Computed properties of PtCu2Ag3 (Cm)

This crystal was built from PtAu5 (C2/m) by replacing Au by Cu, then replacing 60% of the Cu by Ag in an ordered pattern.

Method
VASP relaxed the cell in r2SCAN, with PBE PAW potentials (Cu, Ag, Pt), a 500 eV cutoff, Gaussian smearing of 0.1 eV. A copy was also relaxed with PBEsol (VASP) and the machine-learned potential PET-OMAD-S.

Computing times, on virtual CPUs of a shared Intel Xeon server
Method | k-points | One run
r2SCAN (VASP) | 13×13×13 | not given
r2SCAN (GPAW) | 13×13×13 | 35 min on 8 CPUs
PBEsol (VASP) | 13×13×13 | not given
PET-OMAD-S | n/a | under 1 s on 1 CPU
One run is the wall time to compute the 6-atom cell from scratch, at fixed geometry with those k-points, plus any analysis of its bands, orbitals and charges, which differs between methods.

The density of states is a broadened average over interpolated bands, and can be 20% or more from the value at the Fermi level itself.

Structure
The crystal is monoclinic (Cm). Its primitive cell in POSCAR format:
PtCu2Ag3
1.0
0 -2.8386 0
-4.7293 1.4193 -0.202
-1.596 1.4193 -6.7699
Pt Cu Ag
1 2 3
Direct
0.0035 0.0161 0.9908
0.9783 0.4573 0.4993
0.3546 0.0339 0.6752
0.6618 0.9605 0.3631
0.6704 0.5392 0.8015
0.3315 0.493 0.17

Properties
Property | r2SCAN | PBEsol | PET-OMAD-S
Formation energy (eV/atom) | 0.024 | 0.031 | 0.037
Volume per atom (Å³) | 14.99 | 14.57 | 14.55
Bulk modulus (GPa) | n/a | n/a | 146
Density of states within 0.4 eV of E_F (states/eV per atom) | 0.31 | 0.33 | n/a

It has no band gap in r2SCAN.

Stability
At 0 K, PET-OMAD-S finds no imaginary vibration in a supercell of 48 atoms. In r2SCAN it is unstable against its elements.